Relaxed structures: Cu2HgSiSe2Te2

The Cu and Hg atoms of Cu2HgSiSe2Te2 were arranged in different patterns on the sites that they share. All patterns used one cell of 16 atoms with 6 of these sites, and the atoms and the lattice relaxed.

Cu2HgSiSe2Te2 (Fmm2), relaxed in r2SCAN (VASP):
{"group": "Fmm2", "cell": {"a": 8.444, "b": 8.495, "c": 11.289}, "sites": [["Cu", "8b", 0.25, 0.25, 0.4995], ["Hg", "4a", 0, 0, 0.7584], ["Se", "8d", 0.2217, 0, 0.3945], ["Si", "4a", 0, 0, 0.2738], ["Te", "8c", 0, 0.2246, 0.126]]}

Cu2HgSiSe2Te2 (Fmm2), relaxed in PBEsol (VASP):
{"group": "Fmm2", "cell": {"a": 8.372, "b": 8.41, "c": 11.245}, "sites": [["Cu", "8b", 0.25, 0.25, 0.4988], ["Hg", "4a", 0, 0, 0.7622], ["Se", "8d", 0.2241, 0, 0.3957], ["Si", "4a", 0, 0, 0.2723], ["Te", "8c", 0, 0.2272, 0.1244]]}

Cu2HgSiSe2Te2 (C2), relaxed in r2SCAN (VASP):
{"group": "C2", "cell": {"a": 8.334, "b": 11.65, "c": 5.882, "beta": 134.6}, "sites": [["Cu", "2a", 0, 0.7664, 0], ["Cu", "2b", 0, 0.4948, 0.5], ["Hg", "2b", 0, 0.0067, 0.5], ["Se", "4c", 0.2196, 0.3749, 0.9658], ["Si", "2a", 0, 0.268, 0], ["Te", "4c", 0.2301, 0.6433, 0.505]]}

Cu2HgSiSe2Te2 (C2), relaxed in PBEsol (VASP):
{"group": "C2", "cell": {"a": 8.222, "b": 11.616, "c": 5.824, "beta": 134.43}, "sites": [["Cu", "2a", 0, 0.7683, 0], ["Cu", "2b", 0, 0.4944, 0.5], ["Hg", "2b", 0, 0.0047, 0.5], ["Se", "4c", 0.2233, 0.3758, 0.9648], ["Si", "2a", 0, 0.2672, 0], ["Te", "4c", 0.2271, 0.6431, 0.4998]]}

Cu2HgSiSe2Te2 (Aem2), relaxed in PBEsol (VASP):
{"group": "Aem2", "cell": {"a": 8.259, "b": 8.285, "c": 11.599}, "sites": [["Cu", "4b", 0.5, 0, 0.2607], ["Cu", "4c", 0.2704, 0.25, 0.9815], ["Hg", "4a", 0, 0, 0.2385], ["Se", "4c", 0.0033, 0.25, 0.3875], ["Se", "4c", 0.4841, 0.25, 0.3617], ["Si", "4c", 0.256, 0.25, 0.4819], ["Te", "8d", 0.2767, 0.0001, 0.6079]]}

Cu2HgSiSe2Te2 (Ama2), relaxed in PBEsol (VASP):
{"group": "Ama2", "cell": {"a": 8.149, "b": 8.344, "c": 11.663}, "sites": [["Cu", "4a", 0, 0, 0.246], ["Cu", "4b", 0.25, 0.2349, 0.9799], ["Hg", "4a", 0, 0, 0.7598], ["Se", "8c", 0.0087, 0.2286, 0.3731], ["Si", "4b", 0.25, 0.2536, 0.4841], ["Te", "4b", 0.25, 0.4939, 0.0966], ["Te", "4b", 0.25, 0.4961, 0.6153]]}
